Relaxed structures: WS3

Hydrostatic pressure was applied to WS3. The atoms and the lattice relaxed at each pressure.

WS3 (P4/nmm), at 1.5 GPa, relaxed in PBE+D3(BJ) (VASP):
{"group": "P4/nmm", "origin": 2, "cell": {"a": 6.28, "c": 5.451}, "sites": [["S", "2c", 0.25, 0.25, 0.4986], ["S", "4d", 0, 0, 0], ["W", "2c", 0.25, 0.25, 0.1095]]}

WS3 (P4/nmm), at 3 GPa, relaxed in PBE+D3(BJ) (VASP):
{"group": "P4/nmm", "origin": 2, "cell": {"a": 6.259, "c": 5.281}, "sites": [["S", "2c", 0.25, 0.25, 0.5123], ["S", "4d", 0, 0, 0], ["W", "2c", 0.25, 0.25, 0.1113]]}

WS3 (P4/nmm), at 4.5 GPa, relaxed in PBE+D3(BJ) (VASP):
{"group": "P4/nmm", "origin": 2, "cell": {"a": 6.254, "c": 5.105}, "sites": [["S", "2c", 0.25, 0.25, 0.5253], ["S", "4d", 0, 0, 0], ["W", "2c", 0.25, 0.25, 0.1108]]}

WS3 (P4/nmm), at 6 GPa, relaxed in PBE+D3(BJ) (VASP):
{"group": "P4/nmm", "origin": 2, "cell": {"a": 6.431, "c": 4.593}, "sites": [["S", "2c", 0.25, 0.25, 0.5316], ["S", "4d", 0, 0, 0], ["W", "2c", 0.25, 0.25, 0.0547]]}
